Relaxed structures: Ga2Al5N7

The amount of O in Ga2Al5N7 was varied, by putting it in place of one N atom (next to 5 Al and 1 Ga) in cells of 56, 28 and 14 atoms. In each cell the atoms and the lattice relaxed.

O substituting for N (next to 5 Al and 1 Ga) in Ga2Al5N7 (C2/m), 3.57% O, relaxed in r2SCAN:
56
Lattice="0.9192 4.0946 -6.4503 0.9192 -4.0946 -6.4503 -9.1846 0 0.001" pbc="T T T"
Ga 0.467 0 -12.452
N -4.073 0 -12.421
Al -2.274 0 -11.499
N -6.85 0 -11.424
Al -5.006 0 -10.631
N -0.482 0 -10.574
N -7.792 -2.027 -9.665
Al -3.216 -2.042 -9.676
N -3.226 0 -9.671
Al 1.31 0 -9.704
N -7.792 2.027 -9.665
Al -3.216 2.042 -9.676
Al -5.985 -2.104 -8.763
N -1.361 -2.044 -8.782
O -5.906 0 -8.842
Al -1.396 0 -8.767
N -1.361 2.044 -8.782
Al -5.985 2.104 -8.763
N -4.182 -2.023 -7.913
Al 0.445 -2.041 -7.855
N 0.446 0 -7.913
N -4.182 2.023 -7.913
Al 0.445 2.041 -7.855
Al -4.103 0 -7.833
N -6.927 -2.027 -6.955
N -6.927 2.027 -6.955
Ga -2.297 -2.051 -6.913
N -2.333 0 -6.931
Ga -2.297 2.051 -6.913
Ga -6.951 0 -6.814
Ga -5.037 -2.043 -5.993
N -0.401 -2.047 -5.961
N -5.003 0 -5.981
Ga -0.467 0 -5.98
Ga -5.037 2.043 -5.993
N -0.401 2.047 -5.961
Al -7.793 -2.061 -5.027
N -3.182 -2.044 -5
N -7.778 0 -4.974
Al -3.198 0 -5.037
N -3.182 2.044 -5
Al -7.793 2.061 -5.027
N -5.993 -2.059 -4.109
Al -1.371 -2.044 -4.137
Al -5.944 0 -4.131
N -1.386 0 -4.112
Al -1.371 2.044 -4.137
N -5.993 2.059 -4.109
N -4.138 0 -3.225
Al 0.447 0 -3.223
N -6.869 0 -2.335
Al -2.314 0 -2.315
N -0.492 0 -1.452
Al -5.061 0 -1.401
Ga -7.824 0 -0.458
N -3.272 0 -0.491

O substituting for N (next to 5 Al and 1 Ga) in Ga2Al5N7 (C2/m), 3.57% O, relaxed in PBEsol:
56
Lattice="0.9206 4.1015 -6.4579 0.9206 -4.1015 -6.4579 -9.1963 0 0.0013" pbc="T T T"
Ga 0.468 0 -12.465
N -4.08 0 -12.438
Al -2.275 0 -11.513
N -6.856 0 -11.44
Al -5.009 0 -10.645
N -0.482 0 -10.585
N -7.801 -2.03 -9.676
Al -3.219 -2.046 -9.687
N -3.23 0 -9.682
Al 1.316 0 -9.715
N -7.801 2.03 -9.676
Al -3.219 2.046 -9.687
O -5.919 0 -8.85
Al -5.995 -2.106 -8.772
N -1.364 -2.048 -8.792
Al -1.4 0 -8.775
N -1.364 2.048 -8.792
Al -5.995 2.106 -8.772
N -4.187 -2.026 -7.921
Al 0.443 -2.045 -7.863
N 0.45 0 -7.92
N -4.187 2.026 -7.921
Al 0.443 2.045 -7.863
Al -4.11 0 -7.841
N -6.936 -2.029 -6.962
N -6.936 2.029 -6.962
Ga -2.301 -2.054 -6.92
N -2.336 0 -6.938
Ga -2.301 2.054 -6.92
Ga -6.959 0 -6.823
N -0.401 -2.051 -5.968
Ga -5.042 -2.047 -6
N -5.013 0 -5.991
Ga -0.466 0 -5.987
Ga -5.042 2.047 -6
N -0.401 2.051 -5.968
Al -7.8 -2.063 -5.036
N -3.186 -2.048 -5.007
N -7.786 0 -4.98
Al -3.199 0 -5.044
N -3.186 2.048 -5.007
Al -7.8 2.063 -5.036
N -5.999 -2.063 -4.113
Al -1.369 -2.048 -4.143
Al -5.949 0 -4.137
N -1.387 0 -4.115
Al -1.369 2.048 -4.143
N -5.999 2.063 -4.113
N -4.144 0 -3.23
Al 0.449 0 -3.227
N -6.88 0 -2.336
Al -2.32 0 -2.316
N -0.49 0 -1.452
Al -5.071 0 -1.402
Ga -7.835 0 -0.457
N -3.277 0 -0.492

O substituting for N (next to 5 Al and 1 Ga) in Ga2Al5N7 (C2/m), 7.14% O, relaxed in r2SCAN:
28
Lattice="4.6078 2.0467 -0.0075 -4.607 6.1383 0.0064 -0.9321 -4.0935 6.504" pbc="T T T"
Ga 3.238 2.052 0.437
N -1.302 2.048 0.5
Ga -1.387 4.087 0.466
N -1.301 6.137 0.498
Al 0.474 2.028 1.447
Al 0.473 6.157 1.439
N 0.481 -0.003 1.508
N 0.484 4.094 1.494
Al 2.332 -0.002 2.279
Al -2.288 2.048 2.34
N 2.267 2.034 2.349
N -2.323 4.103 2.361
Al -0.543 -0.007 3.225
N -0.459 -2.028 3.268
N -0.458 2.026 3.271
Al -0.478 4.1 3.254
O 1.462 -0.002 4.054
N -3.204 2.047 4.134
Al 1.347 2.1 4.167
Al -3.245 4.039 4.17
N -1.444 -0.026 5.006
N -1.45 4.118 5.013
Al -1.362 -2.041 5.108
Al -1.401 2.037 5.091
N 0.421 -2.037 5.989
Ga -4.168 2.046 6.044
N 0.408 2.036 5.982
Ga 0.39 -0.002 6.146

O substituting for N (next to 5 Al and 1 Ga) in Ga2Al5N7 (C2/m), 7.14% O, relaxed in PBEsol:
28
Lattice="4.6137 2.0521 -0.0047 -4.6127 6.154 0.0026 -0.929 -4.1048 6.503" pbc="T T T"
Ga 3.242 2.056 0.441
N -1.311 2.054 0.49
Ga -1.387 4.099 0.465
N -1.305 6.153 0.492
Al 0.48 2.036 1.44
Al 0.48 6.169 1.434
N 0.49 -0.003 1.503
N 0.488 4.104 1.494
Al 2.343 -0.002 2.279
Al -2.285 2.053 2.335
N 2.273 2.038 2.354
N -2.325 4.114 2.364
Al -0.536 -0.006 3.224
N -0.46 -2.034 3.266
N -0.458 2.031 3.265
Al -0.475 4.108 3.253
O 1.456 -0.001 4.068
N -3.208 2.051 4.136
Al 1.35 2.105 4.168
Al -3.251 4.048 4.17
N -1.435 -0.025 5.007
N -1.445 4.128 5.014
Al -1.364 -2.047 5.109
Al -1.404 2.043 5.09
N 0.422 -2.038 5.99
Ga -4.171 2.05 6.043
N 0.411 2.035 5.981
Ga 0.395 -0.002 6.141

O substituting for N (next to 5 Al and 1 Ga) in Ga2Al5N7 (C2/m), 14.3% O, relaxed in r2SCAN:
14
Lattice="0 -4.0565 0 -4.706 2.0283 -0.0317 0.8967 0 -6.5851" pbc="T T T"
Ga -0.566 0 -6.183
N -0.35 -2.028 -6.043
Al -3.326 0 -5.092
N -3.271 -2.028 -5.028
Al -1.416 -2.028 -4.295
N -1.459 0 -4.215
N -4.215 0 -3.274
Al 0.329 0 -3.335
O -2.209 -2.028 -2.539
Al -2.396 0 -2.38
N -0.604 0 -1.563
Al -0.448 -2.028 -1.417
N -3.324 0 -0.585
Ga -3.41 -2.028 -0.37

O substituting for N (next to 5 Al and 1 Ga) in Ga2Al5N7 (C2/m), 14.3% O, relaxed in PBEsol:
14
Lattice="0 -4.0785 0 -4.6817 2.0393 -0.0215 0.9063 0 -6.5863" pbc="T T T"
Ga -0.515 0 -6.164
N -0.352 -2.039 -6.053
Al -3.284 0 -5.104
N -3.255 -2.039 -5.035
Al -1.386 -2.039 -4.287
N -1.45 0 -4.205
N -4.205 0 -3.271
Al 0.353 0 -3.323
O -2.238 -2.039 -2.534
Al -2.388 0 -2.375
N -0.594 0 -1.56
Al -0.445 -2.039 -1.407
N -3.31 0 -0.571
Ga -3.357 -2.039 -0.366
